Relaxed structures: ScTaGa

In ScTaGa, every Sc atom was replaced by Y, Zr or Hf. Each began in the structure of ScTaGa, and the atoms and the lattice relaxed within its symmetry.

ScTaGa (P4/nmm), relaxed in r2SCAN (our DFT code):
{"group": "P4/nmm", "origin": 2, "cell": {"a": 3.93, "c": 7.518}, "sites": [["Ga", "2c", 0.25, 0.25, 0.2668], ["Sc", "2c", 0.25, 0.25, 0.6595], ["Ta", "2a", 0.25, 0.75, 0]]}

ScTaGa (P4/nmm), relaxed in LDA (VASP):
{"group": "P4/nmm", "origin": 2, "cell": {"a": 3.858, "c": 7.396}, "sites": [["Ga", "2c", 0.25, 0.25, 0.2694], ["Sc", "2c", 0.25, 0.25, 0.6565], ["Ta", "2a", 0.25, 0.75, 0]]}

ScTaGa (P4/nmm), relaxed in TM (VASP):
{"group": "P4/nmm", "origin": 2, "cell": {"a": 3.915, "c": 7.466}, "sites": [["Ga", "2c", 0.25, 0.25, 0.2666], ["Sc", "2c", 0.25, 0.25, 0.6562], ["Ta", "2a", 0.25, 0.75, 0]]}

YTaGa (P4/nmm), relaxed in LDA (VASP):
{"group": "P4/nmm", "origin": 2, "cell": {"a": 3.965, "c": 7.833}, "sites": [["Ga", "2c", 0.25, 0.25, 0.2481], ["Ta", "2a", 0.25, 0.75, 0], ["Y", "2c", 0.25, 0.25, 0.6577]]}

ZrTaGa (P4/nmm), unstable to distortion according to a learned potential, relaxed in PBEsol (our DFT code):
{"group": "P4/nmm", "origin": 2, "cell": {"a": 3.851, "c": 7.488}, "sites": [["Ga", "2c", 0.25, 0.25, 0.2682], ["Ta", "2a", 0.25, 0.75, 0], ["Zr", "2c", 0.25, 0.25, 0.6454]]}

ZrTaGa (P4/nmm), unstable to distortion according to a learned potential, relaxed in LDA (VASP):
{"group": "P4/nmm", "origin": 2, "cell": {"a": 3.818, "c": 7.446}, "sites": [["Ga", "2c", 0.25, 0.25, 0.2686], ["Ta", "2a", 0.25, 0.75, 0], ["Zr", "2c", 0.25, 0.25, 0.6443]]}

ZrTaGa (P4/nmm), unstable to distortion according to a learned potential, relaxed in TM (VASP):
{"group": "P4/nmm", "origin": 2, "cell": {"a": 3.869, "c": 7.495}, "sites": [["Ga", "2c", 0.25, 0.25, 0.2673], ["Ta", "2a", 0.25, 0.75, 0], ["Zr", "2c", 0.25, 0.25, 0.646]]}

HfTaGa (P4/nmm), relaxed in PBEsol (our DFT code):
{"group": "P4/nmm", "origin": 2, "cell": {"a": 3.835, "c": 7.405}, "sites": [["Ga", "2c", 0.25, 0.25, 0.2701], ["Hf", "2c", 0.25, 0.25, 0.6452], ["Ta", "2a", 0.25, 0.75, 0]]}

HfTaGa (P4/nmm), relaxed in LDA (VASP):
{"group": "P4/nmm", "origin": 2, "cell": {"a": 3.797, "c": 7.357}, "sites": [["Ga", "2c", 0.25, 0.25, 0.2713], ["Hf", "2c", 0.25, 0.25, 0.6443], ["Ta", "2a", 0.25, 0.75, 0]]}

HfTaGa (P4/nmm), relaxed in TM (VASP):
{"group": "P4/nmm", "origin": 2, "cell": {"a": 3.848, "c": 7.398}, "sites": [["Ga", "2c", 0.25, 0.25, 0.2693], ["Hf", "2c", 0.25, 0.25, 0.6457], ["Ta", "2a", 0.25, 0.75, 0]]}

YTaGa (P4/nmm), held on the lattice of ScTaGa, relaxed in r2SCAN (our DFT code):
{"group": "P4/nmm", "origin": 2, "cell": {"a": 3.93, "c": 7.517}, "sites": [["Ga", "2c", 0.25, 0.25, 0.2546], ["Ta", "2a", 0.25, 0.75, 0], ["Y", "2c", 0.25, 0.25, 0.6533]]}

YTaGa (P4/nmm), held on the lattice of ScTaGa, relaxed in PBEsol (our DFT code):
{"group": "P4/nmm", "origin": 2, "cell": {"a": 3.897, "c": 7.459}, "sites": [["Ga", "2c", 0.25, 0.25, 0.2555], ["Ta", "2a", 0.25, 0.75, 0], ["Y", "2c", 0.25, 0.25, 0.651]]}

YTaGa (P4/nmm), held on the lattice of ScTaGa, relaxed in LDA (VASP):
{"group": "P4/nmm", "origin": 2, "cell": {"a": 3.858, "c": 7.396}, "sites": [["Ga", "2c", 0.25, 0.25, 0.2563], ["Ta", "2a", 0.25, 0.75, 0], ["Y", "2c", 0.25, 0.25, 0.6498]]}

YTaGa (P4/nmm), held on the lattice of ScTaGa, relaxed in TM (VASP):
{"group": "P4/nmm", "origin": 2, "cell": {"a": 3.916, "c": 7.466}, "sites": [["Ga", "2c", 0.25, 0.25, 0.2543], ["Ta", "2a", 0.25, 0.75, 0], ["Y", "2c", 0.25, 0.25, 0.651]]}
